Trigonal Cs2PbS2O8 from first principles

This crystal was derived from Rb2PbSe2O8 (R-3m) by replacing Rb by Cs, then replacing Se by S.

How was it computed?
r2SCAN: meta-GGA DFT (our DFT code), gave the structure
G0W0@r2SCAN: many-body GW (VASP), at the r2SCAN geometry
PBEsol: plane-wave DFT (our DFT code), relaxed for itself
mBJ: DFT with a model potential (VASP), at the r2SCAN geometry

Computing times, on virtual CPUs of a shared AMD EPYC server
Method | k-points | One run
r2SCAN (our DFT code) | 6×6×6 | 59 s on 1 CPU
PBEsol (our DFT code) | 6×6×6 | 32 s on 1 CPU
mBJ (VASP) | 6×6×6 | not given
HSE06 (VASP) | 3×3×3 | not given
G0W0@r2SCAN (VASP) | 3×3×3 | not given
evGW0@PBEsol (VASP) | 3×3×3 | not given
G0W0+BSE (VASP) | 4×4×4 | not given
One run is the wall time to compute the 13-atom cell from scratch, at fixed geometry with those k-points, plus any analysis of its bands, orbitals and charges, which differs between methods. The time of a method with +BSE in its name includes its semilocal bands and screening, but not the run whose gap it borrows.

The G0W0@r2SCAN k-mesh misses a band edge, which was reached by a step of 0.11 eV along the r2SCAN bands. Spin-orbit coupling is left out of the properties listed below, though the crystal holds Pb. The formation energy's elemental references include the S8 molecule.

Where are the atoms?
Trigonal, R-3m (No. 166, hexagonal axes), with a = 5.714 Å, c = 23.190 Å
O 6c (0, 0, 0.3284), 18h (0.1916, 0.3832, 0.0805)
S 6c (0, 0, 0.3916)
Cs 6c (0, 0, 0.2030)
Pb 3a (0, 0, 0)

What does the calculation predict?
Band gap (eV): r2SCAN gives 4.91, G0W0@r2SCAN gives 6.41, PBEsol gives 4.35, mBJ gives 6.16
Formation energy (eV/atom): r2SCAN gives −1.831, PBEsol gives −1.763
Volume per atom (Å³): r2SCAN gives 16.82, PBEsol gives 16.54
Bulk modulus (GPa): PBEsol gives 30
Harmonic-mean electron mass (m_e): r2SCAN gives 1.200, PBEsol gives 1.169, mBJ gives 1.553
Harmonic-mean hole mass (m_e): r2SCAN gives 2.86, PBEsol gives 2.81, mBJ gives 3.01

In r2SCAN the gap is indirect; the valence edge is mainly O p; the conduction edge is mainly Pb p. The self-consistent evGW0@PBEsol in the program VASP gives a band gap of 6.44 eV. Excitons were added by the Bethe-Salpeter equation (G0W0+BSE, in VASP), on PBEsol bands moved rigidly to the gap of G0W0@r2SCAN. In tests, such excitons' binding energies lay up to 35% above those of published calculations. The ions are held still. In a polar crystal their screening weakens the real binding, at times severalfold if it is well under 1 eV. The equation's k-mesh and limited bands can put its refractive index 5% off, or 10% near the absorption edge. Too narrow a borrowed gap puts the excitons too low by as much, and an index too high. In G0W0+BSE, the lowest direct exciton's binding energy is 1.19 eV, the lowest bright exciton's energy is 5.32 eV and the mean refractive index at 589 nm is 1.81. The binding energy counts from the smallest direct gap, and that exciton is bright.

What is known of its stability?
At 0 K, r2SCAN finds a vibration that is very soft or unstable.